Tetragonal Mn2Fe2PdNi3 from first principles

The starting structure is that of NiFe (P4/mmm), with 1/2 of the Fe replaced by Mn and 1/4 of the Ni replaced by Pd in one ordered arrangement.

Structure relaxed by PBEsol in the program VASP. Relaxed separately: the machine-learned potential PET-OMat-S.

Computing times, on virtual CPUs of a shared server
Method | k-points | One run
PBEsol (VASP) | 15×15×3 | 3 min on 8 CPUs
PET-OMat-S | n/a | under 1 s on 1 CPU
One run is the wall time to compute the 8-atom cell from scratch, at fixed geometry with those k-points, plus any analysis of its bands, orbitals and charges, which differs between methods.

The density of states is a broadened average over interpolated bands, and can be 20% or more from the value at the Fermi level itself. The formation energy's elemental references include antiferromagnetic fcc Mn. Bulk Mn2Fe2PdNi3 was computed with parallel spins. At its relaxed geometry under PBEsol, one antiparallel start ends within 15 meV per magnetic atom, so the true order is left open.

The crystal is tetragonal (P4mm). Its primitive cell in extended XYZ format, in Å:
8
Lattice="0 1.8618 -1.8618 0 1.8618 1.8618 13.7199 0 0" pbc="T T T"
Mn 13.656 0 0
Mn 7.055 0 0
Fe 3.239 0 0
Fe 10.353 0 0
Ni 1.614 1.862 0
Ni 8.736 1.862 0
Ni 11.976 1.862 0
Pd 5.111 1.862 0

At 0 K, PET-OMat-S finds no imaginary vibration at the zone centre. In PBEsol it is unstable against its elements.

Property | Method and value
Formation energy (eV/atom) | PBEsol gives 0.029, PET-OMat-S gives −0.039
Spin moment per atom (μB) | PBEsol gives 1.86
Volume per atom (Å³) | PBEsol gives 11.89, PET-OMat-S gives 12.41
Bulk modulus (GPa) | PET-OMat-S gives 158
Density of states at E_F (states/eV per atom) | PBEsol gives 0.79

It has no band gap in PBEsol, and the states at the Fermi level are mainly Fe d, Ni d and Mn d.